Relaxed structures: PuNi2Si2

In PuNi2Si2, one Pu atom in 8 was replaced by Zr, La or W. All runs used one cell of 40 atoms, in which the atoms and the lattice relaxed.

Zr substituting for Pu in PuNi2Si2 (I4/mmm), 1 in 8, spin-polarized, relaxed in PBEsol:
{"group": "I4/mmm", "cell": {"a": 7.719, "c": 19.325}, "sites": [["Ni", "16n", 0, 0.2479, 0.1242], ["Ni", "16n", 0, 0.2504, 0.3758], ["Pu", "2b", 0, 0, 0.5], ["Pu", "4c", 0, 0.5, 0], ["Pu", "8f", 0.25, 0.25, 0.25], ["Si", "4e", 0, 0, 0.1884], ["Si", "4e", 0, 0, 0.3129], ["Si", "8g", 0, 0.5, 0.187], ["Si", "16m", 0.248, 0.248, 0.0615], ["Zr", "2a", 0, 0, 0]]}

La substituting for Pu in PuNi2Si2 (I4/mmm), 1 in 8, spin-polarized, relaxed in PBEsol:
{"group": "I4/mmm", "cell": {"a": 7.808, "c": 19.309}, "sites": [["La", "2a", 0, 0, 0], ["Ni", "16n", 0, 0.2497, 0.3738], ["Ni", "16n", 0, 0.2523, 0.1251], ["Pu", "2b", 0, 0, 0.5], ["Pu", "4c", 0, 0.5, 0], ["Pu", "8f", 0.25, 0.25, 0.25], ["Si", "4e", 0, 0, 0.1864], ["Si", "4e", 0, 0, 0.3116], ["Si", "8g", 0, 0.5, 0.1877], ["Si", "16m", 0.2467, 0.2467, 0.4365]]}

W substituting for Pu in PuNi2Si2 (I4/mmm), 1 in 8, spin-polarized, relaxed in PBEsol:
{"group": "I4/mmm", "cell": {"a": 7.655, "c": 19.394}, "sites": [["Ni", "16n", 0, 0.2454, 0.1243], ["Ni", "16n", 0, 0.2507, 0.3773], ["Pu", "2b", 0, 0, 0.5], ["Pu", "4c", 0, 0.5, 0], ["Pu", "8f", 0.25, 0.25, 0.25], ["Si", "4e", 0, 0, 0.1904], ["Si", "4e", 0, 0, 0.3138], ["Si", "8g", 0, 0.5, 0.1866], ["Si", "16m", 0.2437, 0.2437, 0.0604], ["W", "2a", 0, 0, 0]]}
